Relaxed structures: GaN

In GaN, one N atom in 18 was replaced by C, O or P. All runs used one cell of 36 atoms, in which the atoms and the lattice relaxed.

C substituting for N in GaN (P63mc), 1 in 18, relaxed in PBE (VASP):
{"group": "R3m", "cell": {"a": 9.664, "c": 15.809}, "sites": [["C", "3a", 0, 0, 0.9305], ["Ga", "3a", 0, 0, 0.0547], ["Ga", "3a", 0, 0, 0.3882], ["Ga", "3a", 0, 0, 0.7219], ["Ga", "9b", 0.2213, 0.1107, 0.8873], ["Ga", "9b", 0.2218, 0.1109, 0.5546], ["Ga", "9b", 0.2219, 0.4438, 0.8889], ["Ga", "18c", 0.0011, 0.334, 0.7214], ["N", "3a", 0, 0, 0.2632], ["N", "3a", 0, 0, 0.5961], ["N", "9b", 0.2214, 0.4429, 0.4283], ["N", "9b", 0.2216, 0.4432, 0.7646], ["N", "9b", 0.2222, 0.4443, 0.0961], ["N", "18c", 0.0013, 0.3339, 0.2629]]}
